Relaxed structures: Ru4Co3

In Ru4Co3, every Co atom was replaced by Mo or Ir. Each began in the structure of Ru4Co3, and the atoms and the lattice relaxed within its symmetry.

Ru4Mo3 (R-3m), held on the lattice of Ru4Co3, relaxed in PBEsol:
{"group": "R-3m", "cell": {"a": 2.598, "c": 43.631}, "sites": [["Mo", "3a", 0, 0, 0], ["Mo", "6c", 0, 0, 0.429], ["Ru", "6c", 0, 0, 0.1431], ["Ru", "6c", 0, 0, 0.2856]]}
